Crystal record: Zr4Co4Bi3Sb (P-43m)

This crystal was modelled from ZrCoBi (F-43m) by replacing 25% of the Bi by Sb in an ordered pattern.

Method
VASP relaxed the cell in PBE, with PBE PAW potentials (Co, Zr_sv, Sb, Bi_d), a 450 eV cutoff, Gaussian smearing of 0.02 eV. That geometry also served for rSCAN (VASP). A copy was also relaxed with the machine-learned potential PET-OMat-S.

Computing times, on virtual CPUs of a shared server
Method | k-points | One run
PBE (VASP) | 4×4×4 | 2.2 min on 1 CPU
rSCAN (VASP) | 4×4×4 | 6.2 min on 2 CPUs
PET-OMat-S | n/a | under 1 s on 1 CPU
One run is the wall time to compute the 12-atom cell from scratch, at fixed geometry with those k-points, plus any analysis of its bands, orbitals and charges, which differs between methods.

The properties listed below are for a state with no moment on Co. Spin-orbit coupling is left out of the properties listed below, though the crystal holds Bi.

Properties
Property | PBE | PET-OMat-S | rSCAN
Band gap (eV) | 0.98 | n/a | 1.10
Formation energy (eV/atom) | −0.516 | −0.499 | n/a
Volume per atom (Å³) | 19.78 | 19.83 | n/a
Bulk modulus (GPa) | 124 | 117 | n/a
Harmonic-mean electron mass (m_e) | 1.657 | n/a | n/a
Harmonic-mean hole mass (m_e) | 1.22 | n/a | n/a
Shear modulus (GPa) | 66 | 72 | n/a
Debye temperature from elasticity (K) | 325 | 338 | n/a

In PBE the gap is indirect; the valence edge is mainly Co d; the conduction edge is mainly Co d.

Stability
At 0 K, PBE finds no imaginary vibration at the zone centre.

Structure
The crystal is cubic (P-43m). Its primitive cell in POSCAR format:
Zr4Co4Bi3Sb
1.0
0 0 6.1911
6.1911 0 0
0 6.1911 0
Co Zr Sb Bi
4 4 1 3
Direct
0.7465 0.7465 0.7465
0.7465 0.2535 0.2535
0.2535 0.7465 0.2535
0.2535 0.2535 0.7465
0 0 0
0 0.5 0.5
0.5 0 0.5
0.5 0.5 0
0.5 0.5 0.5
0.5 0 0
0 0.5 0
0 0 0.5